Relaxed structures: Sr2HfSnO6

Hydrostatic pressure was applied to Sr2HfSnO6. The atoms and the lattice relaxed at each pressure.

Sr2HfSnO6 (P4/mmm), at 1.5 GPa, relaxed in PBE (VASP):
{"group": "P4/mmm", "cell": {"a": 4.121, "c": 8.185}, "sites": [["Hf", "1b", 0, 0, 0.5], ["O", "2e", 0, 0.5, 0.5], ["O", "2f", 0, 0.5, 0], ["O", "2g", 0, 0, 0.2491], ["Sn", "1a", 0, 0, 0], ["Sr", "2h", 0.5, 0.5, 0.2474]]}

Sr2HfSnO6 (P4/mmm), at 3 GPa, relaxed in PBE (VASP):
{"group": "P4/mmm", "cell": {"a": 4.109, "c": 8.16}, "sites": [["Hf", "1b", 0, 0, 0.5], ["O", "2e", 0, 0.5, 0.5], ["O", "2f", 0, 0.5, 0], ["O", "2g", 0, 0, 0.249], ["Sn", "1a", 0, 0, 0], ["Sr", "2h", 0.5, 0.5, 0.2475]]}

Sr2HfSnO6 (P4/mmm), at 4.5 GPa, relaxed in PBE (VASP):
{"group": "P4/mmm", "cell": {"a": 4.096, "c": 8.137}, "sites": [["Hf", "1b", 0, 0, 0.5], ["O", "2e", 0, 0.5, 0.5], ["O", "2f", 0, 0.5, 0], ["O", "2g", 0, 0, 0.249], ["Sn", "1a", 0, 0, 0], ["Sr", "2h", 0.5, 0.5, 0.2475]]}
